Relaxed structures: Nb3Ge

In Nb3Ge, one Ge atom in 8 was replaced by Li, Fe or Pb. All runs used one cell of 32 atoms, in which the atoms and the lattice relaxed.

Li substituting for Ge in Nb3Ge (Pm-3n), 1 in 8, relaxed in r2SCAN:
{"group": "Im-3", "cell": {"a": 10.3}, "sites": [["Ge", "6b", 0, 0, 0.5], ["Ge", "8c", 0.25, 0.25, 0.25], ["Li", "2a", 0, 0, 0], ["Nb", "24g", 0, 0.1248, 0.2546], ["Nb", "24g", 0, 0.374, 0.2488]]}

Li substituting for Ge in Nb3Ge (Pm-3n), 1 in 8, relaxed in PBEsol:
{"group": "Im-3", "cell": {"a": 10.216}, "sites": [["Ge", "6b", 0, 0, 0.5], ["Ge", "8c", 0.25, 0.25, 0.25], ["Li", "2a", 0, 0, 0], ["Nb", "24g", 0, 0.1252, 0.2539], ["Nb", "24g", 0, 0.3737, 0.2489]]}

Li substituting for Ge in Nb3Ge (Pm-3n), 1 in 8, relaxed in HSE06:
{"group": "Im-3", "cell": {"a": 10.263}, "sites": [["Ge", "6b", 0, 0, 0.5], ["Ge", "8c", 0.25, 0.25, 0.25], ["Li", "2a", 0, 0, 0], ["Nb", "24g", 0, 0.122, 0.2579], ["Nb", "24g", 0, 0.3748, 0.2476]]}

Fe substituting for Ge in Nb3Ge (Pm-3n), 1 in 8, relaxed in r2SCAN:
{"group": "Im-3", "cell": {"a": 10.269}, "sites": [["Fe", "2a", 0, 0, 0], ["Ge", "6b", 0, 0, 0.5], ["Ge", "8c", 0.25, 0.25, 0.25], ["Nb", "24g", 0, 0.1226, 0.2488], ["Nb", "24g", 0, 0.374, 0.2474]]}

Fe substituting for Ge in Nb3Ge (Pm-3n), 1 in 8, relaxed in PBEsol:
{"group": "Im-3", "cell": {"a": 10.186}, "sites": [["Fe", "2a", 0, 0, 0], ["Ge", "6b", 0, 0, 0.5], ["Ge", "8c", 0.25, 0.25, 0.25], ["Nb", "24g", 0, 0.1229, 0.2483], ["Nb", "24g", 0, 0.3741, 0.2478]]}

Fe substituting for Ge in Nb3Ge (Pm-3n), 1 in 8, relaxed in HSE06:
{"group": "Im-3", "cell": {"a": 10.23}, "sites": [["Fe", "2a", 0, 0, 0], ["Ge", "6b", 0, 0, 0.5], ["Ge", "8c", 0.25, 0.25, 0.25], ["Nb", "24g", 0, 0.1221, 0.2495], ["Nb", "24g", 0, 0.3736, 0.2465]]}

Pb substituting for Ge in Nb3Ge (Pm-3n), 1 in 8, relaxed in r2SCAN:
{"group": "Im-3", "cell": {"a": 10.348}, "sites": [["Ge", "6b", 0, 0, 0.5], ["Ge", "8c", 0.25, 0.25, 0.25], ["Nb", "24g", 0, 0.1275, 0.2581], ["Nb", "24g", 0, 0.3744, 0.2489], ["Pb", "2a", 0, 0, 0]]}

Pb substituting for Ge in Nb3Ge (Pm-3n), 1 in 8, relaxed in PBEsol:
{"group": "Im-3", "cell": {"a": 10.265}, "sites": [["Ge", "6b", 0, 0, 0.5], ["Ge", "8c", 0.25, 0.25, 0.25], ["Nb", "24g", 0, 0.1274, 0.2581], ["Nb", "24g", 0, 0.3741, 0.2488], ["Pb", "2a", 0, 0, 0]]}

Pb substituting for Ge in Nb3Ge (Pm-3n), 1 in 8, relaxed in HSE06:
{"group": "Im-3", "cell": {"a": 10.308}, "sites": [["Ge", "6b", 0, 0, 0.5], ["Ge", "8c", 0.25, 0.25, 0.25], ["Nb", "24g", 0, 0.1262, 0.2592], ["Nb", "24g", 0, 0.3759, 0.2481], ["Pb", "2a", 0, 0, 0]]}
